Relaxed structures from a DFT study of Pt on Si's site in SiO2 (P3221)

They can include metastable forms and reference structures, such as a clean host or a free molecule. Learned potentials proposed many of the starting structures, and made any amorphous part.

A periodic cell (O108PtSi53, charge -4), relaxed in r2SCAN:
162
Lattice="7.3794 -4.2605 -10.8317 0 8.521 -10.8317 7.3794 4.2605 10.8317" pbc="T T T"
O 6.724 5.1 -18.251
Pt 8.567 4.577 -17.483
O 5.656 3.518 -16.727
Si 6.173 2.131 -16.188
Si 8.652 6.382 -16.25
O 7.619 2.251 -15.497
O 7.75 6.19 -14.844
Si 11.142 6.311 -14.495
Si 8.726 1.982 -14.386
Si 6.256 6.375 -14.303
O 10.676 4.933 -13.793
O 8.332 0.629 -13.587
O 5.671 5.074 -13.568
O 8.763 3.2 -13.301
O 11.255 7.433 -13.323
O 6.264 7.567 -13.198
Si 9.725 4.318 -12.654
Si 7.229 0.005 -12.582
Si 4.699 4.512 -12.386
O 6.28 1.177 -11.991
O 8.875 5.489 -11.947
O 3.841 5.6 -11.616
O 13.179 7.864 -11.561
O 3.259 8.004 -11.602
O 10.651 3.653 -11.501
O 8.056 -0.696 -11.391
O 5.713 3.71 -11.377
O 8.202 7.963 -11.428
Si 8.621 -2.109 -10.823
Si 6.205 2.295 -10.82
Si 11.144 2.276 -10.841
Si 8.759 6.593 -10.772
Si 3.71 7.022 -10.381
O 7.681 2.46 -10.187
O 5.32 6.905 -10.085
O 10.166 6.905 -10.056
O 12.599 5.985 -9.771
O 7.672 -2.693 -9.688
O 5.205 1.8 -9.651
O 10.144 1.799 -9.668
O 7.733 6.001 -9.671
O 2.7 6.151 -9.436
O 3.588 8.559 -9.208
Si 3.759 2.029 -8.987
Si 8.682 2.008 -9.007
Si 6.286 6.259 -8.998
Si 11.241 6.328 -8.968
Si 6.247 -2.466 -8.897
Si 1.174 6.204 -8.875
O 12.444 9.145 -8.886
O 10.648 4.891 -8.466
O 8.146 9.195 -8.479
O 5.711 4.884 -8.38
O 8.24 0.643 -8.305
O 6.255 -1.042 -8.009
O 8.727 3.197 -7.906
O 3.812 3.172 -7.843
O 6.484 7.272 -7.758
O 11.495 7.25 -7.7
O 0.886 6.959 -7.543
Si 9.777 4.253 -7.276
Si 12.525 8.573 -7.282
Si 7.223 -0.052 -7.228
Si 4.74 4.34 -7.201
Si 7.349 8.514 -7.248
O 11.165 0.869 -6.662
O 6.328 1.165 -6.597
O 3.838 5.506 -6.578
O 6.348 9.565 -6.567
O 11.451 9.644 -6.565
O 13.557 5.208 -6.484
O 8.97 5.401 -6.486
O 10.738 3.457 -6.255
O 0.813 3.62 -6.155
O 5.696 3.667 -6.063
O 8.393 7.973 -6.139
O 3.327 -0.659 -6.037
O 8.096 -0.694 -6.039
O 3.002 8.092 -6.002
Si 11.194 2.072 -5.572
Si 3.609 6.735 -5.499
Si 3.892 -2.055 -5.42
Si 1.354 2.299 -5.434
Si 6.245 2.279 -5.444
Si 8.78 6.587 -5.405
O 12.642 2.332 -4.902
O 5.123 6.951 -4.869
O 10.135 -1.694 -4.79
O 7.693 2.511 -4.756
O 2.806 2.615 -4.799
O 5.274 -1.698 -4.675
O 10.12 6.874 -4.585
O 10.176 1.716 -4.374
O 7.589 6.122 -4.411
O 5.235 1.779 -4.28
O 10.194 10.236 -4.297
O 5.246 10.314 -4.267
O 2.784 6.043 -4.245
O 12.558 5.98 -4.124
Si 6.128 6.375 -3.767
Si 8.762 1.98 -3.659
Si 13.635 2.027 -3.659
Si 8.743 10.478 -3.657
Si 3.782 2.042 -3.64
Si 11.169 6.42 -3.442
O 3.174 0.671 -3.074
O 5.603 4.982 -3.125
O 8.305 0.594 -2.984
O 13.142 0.671 -2.955
O 8.229 9.1 -2.984
O 10.604 5.052 -2.806
O 13.669 3.233 -2.583
O 8.902 3.098 -2.502
O 6.272 7.416 -2.536
O 8.757 11.633 -2.534
O 3.902 3.118 -2.438
O 11.235 7.578 -2.317
Si 2.275 0.026 -1.885
Si 4.796 4.34 -1.884
Si 12.204 0.019 -1.807
Si 7.33 0.09 -1.797
Si 7.259 8.485 -1.843
Si 9.746 4.237 -1.731
O 1.288 1.15 -1.278
O 6.522 1.371 -1.268
O 3.828 5.419 -1.177
O 6.359 9.636 -1.191
O 11.285 1.138 -1.113
O 8.698 5.241 -1.024
O 5.847 3.822 -0.77
O 8.129 7.761 -0.696
O 10.74 3.627 -0.638
Si 6.346 2.445 -0.084
Si 6.286 10.765 -0.027
Si 11.321 2.272 0.065
Si 8.636 6.436 0.058
O 2.734 2.368 0.595
O 12.787 2.58 0.597
O 5.223 6.745 0.646
O 7.72 10.991 0.634
O 7.762 2.687 0.65
O 10.089 6.719 0.693
O 5.305 1.888 0.972
O 10.184 1.864 1.153
O 7.634 5.958 1.234
Si 3.813 1.614 1.581
Si 8.74 2.07 1.783
Si 6.148 6.144 1.833
O 5.545 4.717 2.304
O 7.956 8.93 2.255
O 10.659 4.898 2.501
O 3.893 2.666 2.9
O 8.798 3.109 3.023
O 6.204 7.183 3.071
Si 4.687 3.957 3.472
Si 7.143 8.434 3.566
Si 9.762 4.231 3.662
O 8.825 5.364 4.321
O 5.739 3.529 4.635
Si 6.255 2.198 5.38
O 7.719 2.437 6.012
O 7.74 6.078 6.577

A periodic cell (O108PtSi53, charge -3, atomic moments summing to 0.9 μB), relaxed in r2SCAN:
162
Lattice="7.3794 -4.2605 -10.8317 0 8.521 -10.8317 7.3794 4.2605 10.8317" pbc="T T T"
O 7.294 5.473 -18.172
Pt 9.029 4.681 -17.649
Si 6.236 2.18 -16.298
O 7.641 2.468 -15.58
O 7.756 6.068 -15.084
Si 8.706 1.994 -14.472
Si 6.3 6.254 -14.467
Si 11.154 6.305 -14.429
O 8.19 0.621 -13.789
O 5.765 4.878 -13.796
O 10.645 4.922 -13.767
O 8.78 3.118 -13.302
O 6.309 7.371 -13.283
O 11.275 7.379 -13.217
Si 7.259 0.003 -12.62
Si 4.821 4.267 -12.639
Si 9.707 4.257 -12.647
O 6.312 1.15 -11.981
O 3.863 5.382 -11.987
O 8.751 5.371 -11.974
O 8.205 -0.601 -11.476
O 10.639 3.62 -11.481
O 5.749 3.651 -11.465
O 3.252 7.855 -11.469
O 8.16 7.882 -11.459
O 13.189 7.856 -11.478
Si 6.254 2.265 -10.813
Si 3.736 6.478 -10.784
Si 8.681 6.498 -10.821
O 7.72 2.497 -10.184
O 5.208 6.717 -10.156
O 10.134 6.733 -10.173
O 7.72 -2.551 -9.734
O 2.739 5.916 -9.666
O 7.675 5.994 -9.665
O 5.251 1.81 -9.634
O 10.163 1.767 -9.638
O 12.587 6.033 -9.625
Si 3.805 2.017 -8.957
Si 8.691 1.957 -9.005
Si 6.222 6.237 -9.002
Si 11.118 6.218 -8.997
Si 1.301 6.149 -8.912
Si 6.44 -2.466 -8.694
O 12.732 9.023 -8.564
O 3.121 9.049 -8.485
O 8.167 0.582 -8.391
O 10.596 4.792 -8.428
O 8.209 9.116 -8.36
O 5.743 4.846 -8.345
O 6.14 -0.996 -7.906
O 3.869 3.122 -7.779
O 8.739 3.068 -7.824
O 11.079 7.241 -7.752
O 6.341 7.353 -7.845
O 1.269 6.939 -7.575
Si 7.212 -0.038 -7.215
Si 9.695 4.212 -7.217
Si 4.782 4.306 -7.153
Si 12.072 8.433 -7.238
Si 7.264 8.5 -7.202
O 11.247 1.111 -6.591
O 13.689 5.286 -6.595
O 8.777 5.361 -6.557
O 3.879 5.488 -6.58
O 6.391 1.206 -6.548
O 6.348 9.643 -6.549
O 11.175 9.569 -6.503
O 8.194 -0.638 -6.082
O 0.857 3.609 -6.104
O 10.649 3.604 -6.063
O 13.01 7.783 -6.092
O 3.255 -0.679 -6.037
O 5.724 3.683 -5.984
O 8.199 7.867 -6.039
O 3.298 8.112 -5.896
Si 8.794 -2.063 -5.508
Si 3.726 6.675 -5.453
Si 3.784 -2.058 -5.386
Si 1.349 2.244 -5.415
Si 11.178 2.218 -5.422
Si 6.284 2.295 -5.377
Si 8.697 6.479 -5.389
O 5.236 -1.79 -4.757
O 2.809 2.46 -4.764
O 12.629 2.467 -4.77
O 5.22 6.753 -4.761
O 10.161 -1.603 -4.691
O 7.722 2.563 -4.684
O 10.14 6.693 -4.712
O 10.175 1.736 -4.251
O 12.611 5.921 -4.291
O 2.769 6.002 -4.288
O 5.277 1.756 -4.226
O 7.673 5.991 -4.241
O 5.248 10.306 -4.22
O 10.156 10.264 -4.2
Si 3.81 1.965 -3.594
Si 8.74 1.992 -3.562
Si 13.636 1.998 -3.594
Si 6.202 6.246 -3.613
Si 11.197 6.206 -3.59
Si 8.691 10.52 -3.581
O 3.304 0.569 -2.969
O 8.179 0.619 -2.94
O 13.133 0.616 -2.944
O 10.702 4.84 -2.895
O 5.71 4.862 -2.94
O 8.15 9.146 -2.931
O 13.691 3.138 -2.456
O 11.296 7.357 -2.458
O 3.856 3.084 -2.429
O 8.881 3.06 -2.359
O 6.301 7.352 -2.431
O 8.755 11.655 -2.437
Si 2.343 -0.005 -1.789
Si 7.231 -0.01 -1.794
Si 12.223 -0.007 -1.75
Si 4.781 4.232 -1.778
Si 7.236 8.485 -1.769
Si 9.825 4.192 -1.699
O 1.455 1.192 -1.206
O 6.293 1.126 -1.141
O 11.314 1.135 -1.086
O 8.861 5.322 -1.066
O 3.844 5.377 -1.136
O 6.312 9.59 -1.06
O 8.214 7.821 -0.671
O 5.728 3.62 -0.624
O 10.789 3.609 -0.556
Si 6.211 2.229 0.049
Si 1.346 2.268 0.018
Si 3.778 6.507 0.016
Si 11.349 2.227 0.136
Si 8.727 6.481 0.05
Si 6.275 10.758 0.074
O 2.817 2.572 0.614
O 7.691 2.454 0.662
O 5.241 6.74 0.661
O 10.16 6.769 0.725
O 7.721 10.98 0.71
O 12.771 2.409 0.78
O 5.214 1.741 1.199
O 10.184 1.751 1.18
O 7.688 5.973 1.18
Si 3.694 1.891 1.833
Si 8.731 1.972 1.803
Si 6.226 6.188 1.825
O 8.085 8.892 2.256
O 5.686 4.786 2.401
O 10.665 4.887 2.501
O 3.818 3.053 2.989
O 8.78 3.107 2.96
O 6.281 7.231 3.055
Si 4.758 4.185 3.591
Si 9.725 4.223 3.63
Si 7.257 8.431 3.559
O 8.779 5.352 4.287
O 5.732 3.622 4.759
Si 6.239 2.248 5.43
O 7.703 2.494 6.073
O 7.716 6.038 6.588

A periodic cell (O108PtSi53, charge -1, atomic moments summing to 0.9 μB), relaxed in r2SCAN:
162
Lattice="7.3794 -4.2605 -10.8317 0 8.521 -10.8317 7.3794 4.2605 10.8317" pbc="T T T"
O 5.693 3.61 -16.882
O 8.323 4.931 -16.917
Si 6.236 2.247 -16.217
Si 8.589 6.331 -16.15
O 7.732 2.413 -15.652
O 7.691 6.205 -14.806
Si 8.763 2.013 -14.476
Si 11.138 6.222 -14.513
Si 6.167 6.333 -14.331
O 8.267 0.632 -13.792
O 5.636 4.934 -13.737
O 10.664 4.89 -13.745
O 11.155 7.436 -13.431
O 8.748 3.146 -13.318
O 6.147 7.474 -13.183
Si 7.324 0 -12.639
Si 4.74 4.262 -12.573
Si 9.689 4.26 -12.632
O 6.362 1.109 -11.96
O 8.744 5.391 -11.981
O 3.795 5.359 -11.881
O 13.004 7.811 -11.568
O 8.29 -0.627 -11.502
O 5.742 3.621 -11.479
O 10.59 3.613 -11.454
O 3.295 7.898 -11.532
O 8.164 7.905 -11.5
Si 6.261 2.248 -10.818
Si 8.691 6.529 -10.841
Si 3.758 6.552 -10.778
O 7.721 2.469 -10.174
O 5.244 6.758 -10.183
O 10.158 6.764 -10.209
O 10.174 1.7 -9.674
O 7.706 6.034 -9.664
O 12.619 6.001 -9.704
O 7.71 -2.36 -9.625
O 5.239 1.806 -9.646
O 2.73 6.135 -9.614
Si 1.197 6.487 -9.184
Si 11.168 6.257 -9.05
Si 6.221 -2.237 -9.049
Si 8.721 1.954 -9.015
Si 3.778 2.059 -9.007
Si 6.247 6.272 -9.018
O 0.972 7.951 -8.583
O 3.624 8.831 -8.612
O 5.733 4.889 -8.371
O 10.657 4.867 -8.41
O 8.226 9.144 -8.376
O 13.056 9.182 -8.389
O 8.195 0.586 -8.348
O 0.75 5.208 -8.27
O 6.179 -1.07 -7.929
O 8.794 3.096 -7.873
O 3.802 3.209 -7.868
O 6.354 7.379 -7.854
O 11.24 7.374 -7.886
Si 7.229 -0.07 -7.224
Si 9.736 4.239 -7.242
Si 4.755 4.34 -7.202
Pt 2.339 8.429 -7.2
Si 7.286 8.516 -7.212
Si 12.167 8.519 -7.219
O 11.185 1.057 -6.568
O 8.823 5.396 -6.592
O 3.896 5.558 -6.582
O 6.363 9.67 -6.587
O 6.369 1.101 -6.522
O 13.575 5.333 -6.494
O 11.224 9.648 -6.547
O 8.127 -0.883 -6.164
O 5.669 3.627 -6.065
O 10.666 3.595 -6.09
O 0.837 3.684 -6.113
O 3.272 -0.618 -6.036
O 8.207 7.878 -6.037
O 3.692 8.227 -5.751
Si 3.781 -2.007 -5.391
Si 11.158 2.208 -5.43
Si 1.344 2.313 -5.439
Si 6.232 2.264 -5.412
Si 8.775 6.502 -5.416
Si 3.923 6.68 -5.379
O 10.114 -1.898 -4.861
O 7.688 2.547 -4.769
O 12.617 2.464 -4.793
O 2.797 2.558 -4.774
O 5.425 6.618 -4.789
O 10.243 6.768 -4.798
O 5.239 -1.753 -4.749
O 10.142 1.752 -4.258
O 2.865 6.123 -4.258
O 5.254 10.293 -4.252
O 5.235 1.754 -4.243
O 7.855 5.933 -4.212
O 10.159 10.274 -4.222
O 12.675 6.07 -4.141
Si 3.778 2.017 -3.605
Si 8.684 2 -3.617
Si 13.642 2.015 -3.626
Si 6.373 6.13 -3.605
Si 11.183 6.271 -3.576
Si 8.69 10.511 -3.593
O 3.201 0.646 -2.991
O 8.134 0.61 -3.01
O 13.125 0.638 -2.971
O 5.814 4.756 -2.977
O 10.644 4.874 -2.974
O 8.154 9.136 -2.938
O 13.741 3.147 -2.476
O 8.744 11.65 -2.455
O 3.883 3.099 -2.406
O 8.771 3.106 -2.44
O 6.39 7.232 -2.436
O 11.186 7.376 -2.394
Si 12.115 -0.011 -1.888
Si 2.307 0.001 -1.806
Si 7.215 0.035 -1.806
Si 4.835 4.248 -1.796
Si 9.706 4.258 -1.809
Si 7.203 8.467 -1.81
O 6.095 9.521 -1.287
O 11.191 1.135 -1.219
O 6.372 1.251 -1.18
O 3.898 5.42 -1.204
O 8.78 5.416 -1.177
O 1.367 1.113 -1.115
O 10.632 3.635 -0.642
O 5.77 3.713 -0.593
O 8.125 7.904 -0.602
Si 6.152 10.669 -0.145
Si 11.173 2.24 -0.038
Si 1.375 2.251 0.038
Si 6.34 2.334 0.011
Si 3.785 6.502 -0.006
Si 8.687 6.519 0.003
O 7.688 10.741 0.288
O 12.655 2.459 0.542
O 7.818 2.543 0.621
O 5.238 6.767 0.638
O 10.143 6.771 0.648
O 2.851 2.388 0.672
O 10.227 1.738 1.176
O 5.391 1.814 1.186
O 7.693 5.963 1.152
Si 3.898 1.842 1.8
Si 8.768 2 1.813
Si 6.245 6.267 1.803
O 5.681 4.91 2.469
O 10.671 4.929 2.482
O 6.396 7.445 2.894
O 3.902 2.979 2.976
O 8.824 3.125 2.971
Si 4.765 4.193 3.599
Si 9.736 4.28 3.628
Si 7.252 8.619 3.602
O 8.794 5.423 4.259
O 5.739 3.635 4.765
Si 6.254 2.251 5.412
O 7.714 2.488 6.056
O 7.72 6.066 6.553

A periodic cell (O108PtSi53, charge +1, atomic moments summing to 0.9 μB), relaxed in r2SCAN:
162
Lattice="7.3794 -4.2605 -10.8317 0 8.521 -10.8317 7.3794 4.2605 10.8317" pbc="T T T"
O 8.451 5.081 -17.063
O 5.718 3.638 -16.884
Si 6.238 2.261 -16.23
O 7.742 2.454 -15.659
O 7.681 6.116 -14.899
Si 11.152 6.226 -14.456
Si 8.683 1.973 -14.434
Si 6.165 6.301 -14.36
O 8.127 0.609 -13.794
O 10.632 4.864 -13.777
O 5.65 4.909 -13.747
O 8.744 3.117 -13.298
O 11.161 7.396 -13.346
O 6.205 7.437 -13.214
Si 7.176 -0.002 -12.636
Si 4.726 4.256 -12.592
Si 9.674 4.253 -12.627
O 6.244 1.139 -11.984
O 8.741 5.403 -11.994
O 3.784 5.385 -11.929
O 8.126 -0.613 -11.477
O 10.599 3.63 -11.461
O 3.245 7.914 -11.494
O 8.167 7.912 -11.49
O 13.029 7.869 -11.529
O 5.686 3.645 -11.446
Si 8.682 -1.979 -10.841
Si 6.212 2.258 -10.815
Si 8.695 6.532 -10.84
Si 3.771 6.553 -10.817
O 7.691 2.467 -10.209
O 5.237 6.785 -10.193
O 10.159 6.766 -10.207
O 10.152 1.717 -9.684
O 7.698 6.038 -9.665
O 12.618 6.016 -9.68
O 7.739 -2.462 -9.618
O 5.228 1.789 -9.621
O 2.778 6.123 -9.599
Si 1.254 6.313 -9.136
Si 6.237 -2.264 -9.044
Si 3.757 2.026 -9.005
Si 8.693 1.973 -9.041
Si 6.24 6.275 -9.031
Si 11.155 6.258 -9.037
O 3.368 9.006 -8.779
O 8.177 0.594 -8.381
O 5.696 4.901 -8.385
O 10.634 4.867 -8.414
O 8.183 9.15 -8.39
O 13.092 9.139 -8.394
O 1.073 7.705 -8.222
O 6.241 -1.123 -7.897
O 8.756 3.107 -7.89
O 3.789 3.177 -7.861
O 6.298 7.393 -7.864
O 11.231 7.371 -7.867
Si 9.7 4.247 -7.252
Si 7.222 -0.029 -7.238
Si 4.753 4.296 -7.225
Pt 2.486 8.519 -7.223
Si 7.259 8.52 -7.222
Si 12.165 8.518 -7.222
O 11.171 1.084 -6.584
O 8.783 5.404 -6.604
O 3.849 5.509 -6.588
O 6.297 9.646 -6.579
O 11.232 9.665 -6.574
O 6.339 1.127 -6.549
O 13.616 5.376 -6.541
O 8.162 -0.767 -6.136
O 5.665 3.647 -6.058
O 10.631 3.613 -6.095
O 0.797 3.663 -6.06
O 8.184 7.891 -6.055
O 3.254 -0.612 -6.033
O 3.356 8.031 -5.659
Si 3.775 -2.002 -5.407
Si 11.138 2.234 -5.439
Si 1.313 2.283 -5.401
Si 6.227 2.271 -5.412
Si 8.749 6.513 -5.432
Si 8.633 -2.054 -5.308
Si 3.849 6.46 -5.288
O 10.158 -1.869 -4.843
O 5.237 -1.757 -4.763
O 2.771 2.538 -4.758
O 7.682 2.539 -4.768
O 12.608 2.472 -4.821
O 10.214 6.759 -4.805
O 5.328 6.689 -4.745
O 5.225 1.757 -4.255
O 10.14 1.753 -4.264
O 2.798 5.957 -4.187
O 7.788 5.982 -4.239
O 12.66 6.065 -4.179
O 5.239 10.256 -4.249
O 10.158 10.271 -4.237
Si 3.772 2.004 -3.604
Si 8.686 2.004 -3.616
Si 13.592 1.999 -3.628
Si 6.34 6.184 -3.581
Si 11.169 6.264 -3.594
Si 8.694 10.507 -3.605
O 3.224 0.624 -2.981
O 8.152 0.6 -3.015
O 13.065 0.611 -3
O 5.763 4.804 -2.993
O 10.638 4.871 -2.979
O 8.163 9.128 -2.955
O 13.625 3.116 -2.457
O 8.74 11.637 -2.451
O 3.87 3.097 -2.414
O 8.768 3.105 -2.435
O 6.358 7.29 -2.416
O 11.177 7.375 -2.417
Si 12.106 0.003 -1.852
Si 2.293 0.005 -1.817
Si 7.233 0.024 -1.814
Si 4.806 4.259 -1.807
Si 9.706 4.26 -1.807
Si 7.23 8.494 -1.799
O 1.363 1.143 -1.15
O 11.182 1.147 -1.194
O 6.36 1.227 -1.196
O 3.871 5.42 -1.197
O 8.77 5.417 -1.18
O 6.201 9.601 -1.23
O 10.633 3.647 -0.631
O 5.767 3.715 -0.625
O 8.15 7.92 -0.597
Si 6.164 10.738 -0.084
Si 6.342 2.336 -0.034
Si 11.17 2.256 -0.016
Si 3.772 6.513 -0.006
Si 8.685 6.516 0.002
O 7.681 10.92 0.453
O 7.791 2.537 0.624
O 12.659 2.461 0.572
O 2.796 2.555 0.579
O 5.226 6.762 0.643
O 10.14 6.768 0.651
O 5.33 1.835 1.132
O 10.215 1.759 1.195
O 7.682 5.98 1.154
Si 3.851 2.058 1.678
Si 8.749 2.006 1.819
Si 6.229 6.248 1.799
O 5.667 4.872 2.445
O 10.63 4.907 2.482
O 8.162 9.291 2.531
O 6.341 7.392 2.936
O 3.849 3.012 2.976
O 8.78 3.117 2.989
Si 4.755 4.223 3.612
Si 9.699 4.271 3.638
Si 7.221 8.548 3.629
O 8.756 5.411 4.279
O 5.696 3.618 4.772
Si 6.24 2.244 5.419
O 7.7 2.48 6.05
O 7.69 6.049 6.598

A periodic cell (O48PtSi23, atomic moments summing to 1.8 μB), relaxed in r2SCAN:
72
Lattice="-4.9196 -8.521 0 -9.8392 0 0 0 0 -10.8317" pbc="T T T"
Si -8.529 -6.298 -10.818
Si -10.969 -1.991 -10.772
O -12.013 -5.802 -10.311
O -4.672 -1.82 -10.254
O -9.534 -1.781 -10.053
O -7.156 -6.01 -10.035
O -9.648 -6.916 -9.825
O -7.094 -2.743 -9.837
O -2.192 -2.488 -9.668
O -4.638 -6.593 -9.644
Si -11.102 -6.562 -9.211
Si -8.495 -2.555 -9.083
Si -3.66 -2.235 -9.064
O -11.954 -7.94 -8.956
Si -6.066 -6.423 -8.925
O -9.122 -3.946 -8.557
O -6.51 -7.835 -8.284
O -4.166 -3.575 -8.33
O -3.581 -1.048 -7.972
O -10.897 -5.657 -7.887
O -6.001 -5.312 -7.741
O -8.179 -1.785 -7.688
Si -10.008 -4.447 -7.294
Pt -7.664 -0.006 -7.217
Si -2.59 -0.021 -7.23
Si -5.104 -4.111 -7.13
O -13.038 -6.735 -6.748
O -10.924 -3.263 -6.678
O -8.482 -7.48 -6.511
O -6.021 -2.919 -6.539
O -1.636 -0.749 -6.152
O -9.064 -4.967 -6.092
O -4.207 -4.604 -5.871
Si -10.994 -2.143 -5.502
O -7.021 -0.591 -5.496
Si -8.566 -6.326 -5.386
Si -3.556 -5.987 -5.351
Si -6.186 -1.978 -5.234
O -7.102 -6.092 -4.767
O -9.561 -1.944 -4.798
O -4.71 -1.639 -4.664
O -12.01 -5.782 -4.569
O -4.598 -6.788 -4.404
O -2.226 -2.558 -4.372
O -9.592 -6.764 -4.216
O -7.09 -2.693 -4.101
Si -6.029 -6.586 -3.673
Si -8.584 -2.346 -3.576
Si -3.618 -2.244 -3.632
Si -11.02 -6.497 -3.511
O -6.477 -7.982 -3.004
O -4.133 -3.651 -3.042
O -11.603 -7.883 -2.942
O -9.106 -3.712 -2.911
O -5.956 -5.467 -2.517
O -8.56 -1.144 -2.485
O -3.428 -1.18 -2.426
O -10.907 -5.482 -2.265
Si -5.09 -4.261 -1.904
Si -7.626 -0.011 -1.803
Si -2.5 -0.014 -1.809
Si -9.991 -4.292 -1.703
O -6.043 -3.105 -1.329
O -8.318 -7.337 -1.209
O -13.447 -7.38 -1.113
O -10.893 -3.107 -1.099
O -4.189 -4.822 -0.697
O -6.684 -0.679 -0.676
O -9.017 -4.873 -0.561
O -1.593 -0.596 -0.602
Si -6.116 -2.068 -0.099
Si -3.653 -6.178 -0.023

A periodic cell (O48PtSi23, charge -2), relaxed in r2SCAN:
72
Lattice="-4.9196 -8.521 0 -9.8392 0 0 0 0 -10.8317" pbc="T T T"
Si -8.583 -6.328 -10.8
Si -1.093 -1.875 -10.716
O -12.002 -5.914 -10.28
O -4.738 -1.763 -10.171
O -7.199 -6.052 -10.031
O -9.683 -7.02 -9.853
O -7.217 -2.662 -9.893
O -9.575 -1.585 -9.905
O -4.679 -6.559 -9.718
O -2.232 -2.392 -9.701
Si -11.152 -6.756 -9.153
Si -8.542 -2.478 -8.984
Si -3.677 -2.191 -9.037
Si -6.073 -6.4 -8.947
O -11.976 -8.075 -8.843
O -9.286 -3.914 -8.739
O -6.512 -7.792 -8.273
O -4.117 -3.574 -8.345
O -10.837 -5.749 -7.925
O -3.554 -1.034 -7.921
O -6.002 -5.256 -7.799
O -8.191 -2.014 -7.527
Si -10.026 -4.473 -7.415
Si -2.536 -0.015 -7.201
Si -5.067 -4.099 -7.138
Pt -7.632 -0.181 -7.006
O -11.005 -3.365 -6.733
O -5.887 -2.854 -6.555
O -12.697 -6.81 -6.494
O -8.4 -7.507 -6.404
O -8.967 -4.938 -6.269
O -1.508 -0.785 -6.237
O -4.212 -4.669 -5.909
Si -11.07 -2.233 -5.57
Si -8.545 -6.235 -5.42
Si -3.485 -5.999 -5.326
Si -6.329 -2.025 -5.232
O -7.58 -0.98 -5.101
O -7.101 -6.005 -4.748
O -9.766 -2.227 -4.681
O -2.499 -2.489 -4.614
O -4.935 -1.472 -4.561
O -4.594 -6.737 -4.366
O -9.643 -6.549 -4.281
O -12.122 -5.526 -4.347
O -7.027 -3.054 -4.159
Si -6.023 -6.523 -3.669
Si -8.447 -2.309 -3.74
Si -3.761 -2.162 -3.694
Si -11.022 -6.296 -3.473
O -4.214 -3.578 -3.075
O -6.514 -7.932 -3.044
O -11.532 -7.721 -2.928
O -8.926 -3.592 -2.785
O -8.427 -1.102 -2.614
O -5.955 -5.462 -2.454
O -3.4 -1.169 -2.459
O -10.817 -5.332 -2.209
Si -12.489 -8.486 -1.88
Si -5.073 -4.239 -1.893
Si -7.427 -8.5 -1.839
Si -9.857 -4.172 -1.651
O -8.35 -7.323 -1.238
O -5.994 -3.108 -1.24
O -13.456 -7.404 -1.149
O -10.759 -3.002 -1.011
O -4.076 -4.828 -0.768
O -6.623 -0.638 -0.753
O -1.586 -0.523 -0.626
O -8.986 -4.873 -0.499
Si -3.62 -6.204 -0.051
Si -6.159 -2.014 -0.068

A periodic cell (O48PtSi23, charge -2), relaxed in r2SCAN:
72
Lattice="-4.9196 -8.521 0 -9.8392 0 0 0 0 -10.8317" pbc="T T T"
Si -3.661 -6.26 -10.809
Si -6.041 -2.146 -10.754
Si -8.632 -6.475 -10.659
O -9.411 -2.514 -10.517
O -4.575 -1.749 -10.191
O -12.129 -6.099 -10.013
O -4.983 -5.992 -9.921
O -2.179 -2.82 -9.899
O -9.801 -7.187 -9.812
O -7.515 -6.019 -9.571
O -7.023 -2.568 -9.551
Si -8.593 -2.506 -9.107
Si -3.419 -2.12 -9.127
Si -11.136 -6.824 -8.935
Si -6.108 -5.985 -8.787
O -2.861 -0.756 -8.465
O -11.716 -8.152 -8.263
O -8.944 -3.891 -8.343
O -9.104 -1.346 -8.187
O -4.022 -3.081 -7.996
Pt -13.668 -7.954 -7.878
O -5.971 -7.42 -7.922
O -10.747 -5.677 -7.863
O -6.074 -4.731 -7.775
Si -7.141 -8.403 -7.289
O -3.686 -6.084 -7.231
Si -9.933 -4.469 -7.22
Si -5.162 -3.629 -6.974
O -8.266 -7.433 -6.683
O -10.916 -3.321 -6.619
O -6.102 -2.386 -6.493
O -1.529 -0.762 -6.148
O -9.061 -5.025 -5.978
Si -3.718 -5.811 -5.655
O -4.419 -4.297 -5.679
Si -10.915 -2.171 -5.486
Si -8.575 -6.452 -5.417
O -11.566 -8.453 -5.117
Si -6.126 -1.438 -5.134
O -12.121 -5.951 -4.939
O -9.48 -2.039 -4.777
O -4.692 -6.717 -4.67
O -4.547 -1.479 -4.708
O -7.206 -6.172 -4.637
O -9.616 -7.139 -4.443
O -2.154 -2.503 -4.334
Si -11.214 -6.991 -4.023
O -6.978 -2.349 -4.05
Si -5.968 -6.56 -3.706
Si -3.551 -2.115 -3.636
Si -8.505 -2.378 -3.524
O -4.177 -3.418 -2.966
O -6.261 -7.934 -2.897
O -10.77 -5.686 -2.895
O -8.859 -3.819 -2.889
O -11.874 -7.814 -2.754
O -5.823 -5.408 -2.59
O -3.338 -1.032 -2.456
O -8.697 -1.239 -2.378
Si -9.991 -4.639 -2.025
Si -4.899 -4.31 -1.867
Si -7.735 -0.141 -1.669
Si -2.264 -0.076 -1.741
O -11.025 -3.509 -1.439
O -3.729 -5.065 -1.061
O -7.944 -7.496 -0.867
O -5.846 -3.423 -0.906
O -13.576 -7.695 -0.736
O -9.21 -5.265 -0.72
O -1.382 -0.959 -0.734
O -6.644 -0.902 -0.741
Si -10.919 -2.461 -0.222
